Relaxed structures: Al

Films of Al with (0001) faces were cut to different thicknesses. Each has the bulk's composition, and bare surfaces. The in-plane lattice was held at the bulk's, and all atoms relaxed.

The (0001) surface of Al (P63/mmc), 7.1 Å film, relaxed in PBEsol (VASP):
3
Lattice="2.8236 0 0 -1.4118 2.4453 0 0 0 17.7016" pbc="T T F"
Al 0 0 6.499
Al 1.412 0.815 8.851
Al 0 0 11.202

The (0001) surface of Al (P63/mmc), 11.8 Å film, relaxed in PBEsol (VASP):
5
Lattice="2.8236 0 0 -1.4118 2.4453 0 0 0 22.4032" pbc="T T F"
Al 0 0 6.468
Al 1.412 0.815 8.839
Al 0 0 11.202
Al 0 1.63 13.564
Al 0 0 15.936

The (0001) surface of Al (P63/mmc), 16.5 Å film, relaxed in PBEsol (VASP):
7
Lattice="2.8236 0 0 -1.4118 2.4453 0 0 0 27.1048" pbc="T T F"
Al 0 0 6.44
Al 1.412 0.815 8.828
Al 0 0 11.189
Al 0 1.63 13.552
Al 0 0 15.916
Al 1.412 0.815 18.277
Al 0 0 20.665
